Crystal record: Bi3MnO6 (P31c)

The starting structure is that of Bi2O3 (P31c), with the Bi on one of its sites replaced by Mn.

Method
VASP relaxed the atoms and the lattice in PBE+U, with PBE PAW potentials (O, Mn_pv, Bi), a 520 eV cutoff, Gaussian smearing of 0.05 eV, U = 3.9 eV on Mn d and 4×4×4 k-points along the computed cell's own vectors. r2SCAN was run once at that geometry, with no U, from the same starting spins. The spins are collinear and spin–orbit coupling is left out, so no moment has an orbital part. An atom's moment is the part within a sphere round it, so the atoms' moments needn't add up to the cell's. In a test, such moments on V to Ni lay typically 0.2 to 0.4 μB from measured ordered moments. In a test, a search of spin orders like the one below ended with antiparallel spins for three in four known antiferromagnets, and with parallel ones for seven in eight ferromagnets.

Computing times, on virtual CPUs of a shared server
Method | k-points | Work | Runs | Total CPU time
PBE+U (VASP) | 4×4×4 | 1 cell of 20 atoms, relaxed | 5 | 1.8 h
r2SCAN (VASP) | 4×4×4 | 1 cell of 20 atoms, fixed geometry | 1 | 35 min
A total includes any relaxation, mostly from another method's geometry, and further runs for band edges, spin states, other properties or references, whose cells and meshes can differ.

A machine-learned potential finds that the relaxed structure, once disturbed, distorts and gains about 103 meV per atom or more. In a metal, r2SCAN tends to overstate moments. The PBE+U formation energy is against the pure elements, each relaxed by the same method but with no U on Mn. It includes the fitted corrections of Wang et al. (2021) that the Materials Project uses: −0.687 eV for each O and −1.668 eV for each Mn. In a test on known compounds, such values lay typically 0.05 eV per atom from measured enthalpies, and over 0.18 in one case of ten. It doesn't show whether the crystal is stable against other compounds.

Structure
The crystal is trigonal, P31c (No. 159), with a = 7.699 Å, c = 6.143 Å. These and the sites are of the conventional cell, and the computed one has 20 atoms.

Element | Site | Position | Spin moment in PBE+U (μB) | Spin moment in r2SCAN (μB)
O | 6c | 0.0788, 0.4989, 0.4491 | −0.10 | −0.03
O | 6c | 0.1414, 0.2598, 0.1318 | −0.02 | −0.01
Mn | 2b | 1/3, 2/3, 0.3114 | 4.12 | 3.82
Bi | 6c | 0.3472, 0.1456, 0.2576 | 0.02 | 0.02

Results
Net spin moment of the 20-atom cell: PBE+U gives 8.00 μB, r2SCAN gives 8.00 μB
Formation energy: PBE+U gives −1.502 eV/atom
Volume: PBE+U gives 15.77 Å³ per atom

In PBE+U the state given has parallel spins, and no gap or one of under 0.1 eV. Its spins started with sizes of 5 μB on Mn. The crystal was first relaxed from a start with parallel spins, and one other pattern of signs was then tried at that geometry. The first state is the one given. The other had antiparallel spins that cancel, and lay 53 meV per atom of Mn above it. An order that wasn't tried may lie lower. The relaxation kept the symmetry of the atoms and their starting spins. Any distortions of under 0.02 Å were then averaged out.